Relaxed structures: Zr2Pt2GeSn

In Zr2Pt2GeSn, a fraction x of the Ge atoms was replaced by Pb. Every composition used one cell of 12 atoms with 2 of these sites, and the atoms and the lattice relaxed.

Zr4Pt4PbGeSn2 (Cm), relaxed in PBEsol:
{"group": "Cm", "cell": {"a": 14.789, "b": 4.46, "c": 7.734, "beta": 100.08}, "sites": [["Ge", "2a", 0.3751, 0.5, 0.6243], ["Pb", "2a", 0.3746, 0, 0.1251], ["Pt", "2a", 0.1833, 0, 0.061], ["Pt", "2a", 0.1921, 0.5, 0.5642], ["Pt", "2a", 0.4361, 0, 0.8013], ["Pt", "2a", 0.4382, 0.5, 0.3258], ["Sn", "2a", 0.1249, 0, 0.3753], ["Sn", "2a", 0.1256, 0.5, 0.8744], ["Zr", "2a", 0.0003, 0.5, 0.5039], ["Zr", "2a", 0.2505, 0.5, 0.2538], ["Zr", "2a", 0.2519, 0, 0.7468], ["Zr", "2a", 0.4973, 0.5, 0.994]]}

Zr2Pt2PbSn (R3m), relaxed in r2SCAN:
{"group": "R3m", "cell": {"a": 4.538, "c": 22.267}, "sites": [["Pb", "3a", 0, 0, 0.2495], ["Pt", "3a", 0, 0, 0.123], ["Pt", "3a", 0, 0, 0.6272], ["Sn", "3a", 0, 0, 0.7503], ["Zr", "3a", 0, 0, 0.0004], ["Zr", "3a", 0, 0, 0.4995]]}

Zr2Pt2PbSn (R3m), relaxed in PBEsol:
{"group": "R3m", "cell": {"a": 4.508, "c": 22.121}, "sites": [["Pb", "3a", 0, 0, 0.2495], ["Pt", "3a", 0, 0, 0.1231], ["Pt", "3a", 0, 0, 0.6271], ["Sn", "3a", 0, 0, 0.7504], ["Zr", "3a", 0, 0, 0.0004], ["Zr", "3a", 0, 0, 0.4995]]}
